Relaxed structures: YTiNbIr2

In YTiNbIr2, every Nb atom was replaced by Mo, Hf or W. Each began in the structure of YTiNbIr2, and the atoms and the lattice relaxed within its symmetry.

YTiNbIr2 (I-4m2), relaxed in r2SCAN+D3(BJ)-ATM (our DFT code):
{"group": "I-4m2", "cell": {"a": 4.338, "c": 10.46}, "sites": [["Ir", "4e", 0, 0, 0.378], ["Nb", "2c", 0, 0.5, 0.25], ["Ti", "2d", 0, 0.5, 0.75], ["Y", "2a", 0, 0, 0]]}

YTiNbIr2 (I-4m2), relaxed in MS-B86bl (VASP):
{"group": "I-4m2", "cell": {"a": 4.34, "c": 10.472}, "sites": [["Ir", "4e", 0, 0, 0.3785], ["Nb", "2c", 0, 0.5, 0.25], ["Ti", "2d", 0, 0.5, 0.75], ["Y", "2a", 0, 0, 0]]}

YTiMoIr2 (I-4m2), relaxed in r2SCAN+D3(BJ)-ATM (our DFT code):
{"group": "I-4m2", "cell": {"a": 4.294, "c": 10.355}, "sites": [["Ir", "4e", 0, 0, 0.3754], ["Mo", "2c", 0, 0.5, 0.25], ["Ti", "2d", 0, 0.5, 0.75], ["Y", "2a", 0, 0, 0]]}

YTiMoIr2 (I-4m2), relaxed in MS-B86bl (VASP):
{"group": "I-4m2", "cell": {"a": 4.298, "c": 10.365}, "sites": [["Ir", "4e", 0, 0, 0.3761], ["Mo", "2c", 0, 0.5, 0.25], ["Ti", "2d", 0, 0.5, 0.75], ["Y", "2a", 0, 0, 0]]}

YTiHfIr2 (I-4m2), relaxed in PBEsol (our DFT code):
{"group": "I-4m2", "cell": {"a": 4.296, "c": 10.849}, "sites": [["Hf", "2c", 0, 0.5, 0.25], ["Ir", "4e", 0, 0, 0.3831], ["Ti", "2d", 0, 0.5, 0.75], ["Y", "2a", 0, 0, 0]]}

YTiHfIr2 (I-4m2), relaxed in r2SCAN+D3(BJ)-ATM (our DFT code):
{"group": "I-4m2", "cell": {"a": 4.32, "c": 10.879}, "sites": [["Hf", "2c", 0, 0.5, 0.25], ["Ir", "4e", 0, 0, 0.3834], ["Ti", "2d", 0, 0.5, 0.75], ["Y", "2a", 0, 0, 0]]}

YTiHfIr2 (I-4m2), relaxed in MS-B86bl (VASP):
{"group": "I-4m2", "cell": {"a": 4.322, "c": 10.883}, "sites": [["Hf", "2c", 0, 0.5, 0.25], ["Ir", "4e", 0, 0, 0.3834], ["Ti", "2d", 0, 0.5, 0.75], ["Y", "2a", 0, 0, 0]]}

YTiWIr2 (I-4m2), relaxed in PBEsol (our DFT code):
{"group": "I-4m2", "cell": {"a": 4.284, "c": 10.325}, "sites": [["Ir", "4e", 0, 0, 0.3754], ["Ti", "2d", 0, 0.5, 0.75], ["W", "2c", 0, 0.5, 0.25], ["Y", "2a", 0, 0, 0]]}

YTiWIr2 (I-4m2), relaxed in r2SCAN+D3(BJ)-ATM (our DFT code):
{"group": "I-4m2", "cell": {"a": 4.301, "c": 10.364}, "sites": [["Ir", "4e", 0, 0, 0.3751], ["Ti", "2d", 0, 0.5, 0.75], ["W", "2c", 0, 0.5, 0.25], ["Y", "2a", 0, 0, 0]]}

YTiWIr2 (I-4m2), relaxed in MS-B86bl (VASP):
{"group": "I-4m2", "cell": {"a": 4.303, "c": 10.372}, "sites": [["Ir", "4e", 0, 0, 0.3758], ["Ti", "2d", 0, 0.5, 0.75], ["W", "2c", 0, 0.5, 0.25], ["Y", "2a", 0, 0, 0]]}

YTiHfIr2 (I-4m2), held on the lattice of YTiNbIr2, relaxed in r2SCAN (our DFT code):
{"group": "I-4m2", "cell": {"a": 4.35, "c": 10.484}, "sites": [["Hf", "2c", 0, 0.5, 0.25], ["Ir", "4e", 0, 0, 0.3819], ["Ti", "2d", 0, 0.5, 0.75], ["Y", "2a", 0, 0, 0]]}

YTiHfIr2 (I-4m2), held on the lattice of YTiNbIr2, relaxed in PBEsol (our DFT code):
{"group": "I-4m2", "cell": {"a": 4.316, "c": 10.421}, "sites": [["Hf", "2c", 0, 0.5, 0.25], ["Ir", "4e", 0, 0, 0.3814], ["Ti", "2d", 0, 0.5, 0.75], ["Y", "2a", 0, 0, 0]]}

YTiHfIr2 (I-4m2), held on the lattice of YTiNbIr2, relaxed in r2SCAN+D3(BJ)-ATM (our DFT code):
{"group": "I-4m2", "cell": {"a": 4.338, "c": 10.459}, "sites": [["Hf", "2c", 0, 0.5, 0.25], ["Ir", "4e", 0, 0, 0.3819], ["Ti", "2d", 0, 0.5, 0.75], ["Y", "2a", 0, 0, 0]]}

YTiHfIr2 (I-4m2), held on the lattice of YTiNbIr2, relaxed in MS-B86bl (VASP):
{"group": "I-4m2", "cell": {"a": 4.34, "c": 10.472}, "sites": [["Hf", "2c", 0, 0.5, 0.25], ["Ir", "4e", 0, 0, 0.3819], ["Ti", "2d", 0, 0.5, 0.75], ["Y", "2a", 0, 0, 0]]}
